Relaxed structures: La4AgAuSi4

In La4AgAuSi4, every Si atom was replaced by Ga, Ge, Sn or Pb. Each began in the structure of La4AgAuSi4, and the atoms and the lattice relaxed within its symmetry.

La4AgAuSi4 (Cm), relaxed in PBEsol (VASP):
{"group": "Cm", "cell": {"a": 11.119, "b": 4.367, "c": 11.028, "beta": 119.34}, "sites": [["Ag", "2a", 0.4425, 0, 0.1846], ["Au", "2a", 0.056, 0.5, 0.8142], ["La", "2a", 0.1124, 0, 0.4143], ["La", "2a", 0.2142, 0.5, 0.1508], ["La", "2a", 0.2855, 0, 0.8477], ["La", "2a", 0.3856, 0.5, 0.586], ["Si", "2a", 0.0381, 0, 0.9157], ["Si", "2a", 0.1063, 0.5, 0.6113], ["Si", "2a", 0.3914, 0, 0.3892], ["Si", "2a", 0.468, 0.5, 0.0861]]}

La4AgAuGe4 (Cm), held on the lattice of La4AgAuSi4, relaxed in PBEsol (VASP):
{"group": "Cm", "cell": {"a": 11.119, "b": 4.367, "c": 11.028, "beta": 119.34}, "sites": [["Ag", "2a", 0.4256, 0, 0.1797], ["Au", "2a", 0.0713, 0.5, 0.8175], ["Ge", "2a", 0.0441, 0, 0.9176], ["Ge", "2a", 0.1222, 0.5, 0.611], ["Ge", "2a", 0.3763, 0, 0.3876], ["Ge", "2a", 0.4627, 0.5, 0.0872], ["La", "2a", 0.1024, 0, 0.4074], ["La", "2a", 0.2065, 0.5, 0.1536], ["La", "2a", 0.2921, 0, 0.8453], ["La", "2a", 0.3967, 0.5, 0.5932]]}
